Relaxed structures: Cu2ZnSnO4

In Cu2ZnSnO4, every Sn atom was replaced by Si or Hf. Each began in the structure of Cu2ZnSnO4, and the atoms and the lattice relaxed within its symmetry.

Cu2ZnSnO4 (P-3m1), spin-polarized, unstable to distortion according to a learned potential, relaxed in PBEsol (VASP):
{"group": "P-3m1", "cell": {"a": 3.247, "c": 11.443}, "sites": [["Cu", "2d", "1/3", "2/3", 0.2395], ["O", "2d", "1/3", "2/3", 0.0856], ["O", "2d", "1/3", "2/3", 0.4034], ["Sn", "1b", 0, 0, 0.5], ["Zn", "1a", 0, 0, 0]]}

Cu2ZnHfO4 (P-3m1), unstable to distortion according to a learned potential, relaxed in PBEsol (VASP):
{"group": "P-3m1", "cell": {"a": 3.167, "c": 11.432}, "sites": [["Cu", "2d", "1/3", "2/3", 0.2433], ["Hf", "1b", 0, 0, 0.5], ["O", "2d", "1/3", "2/3", 0.0894], ["O", "2d", "1/3", "2/3", 0.4081], ["Zn", "1a", 0, 0, 0]]}
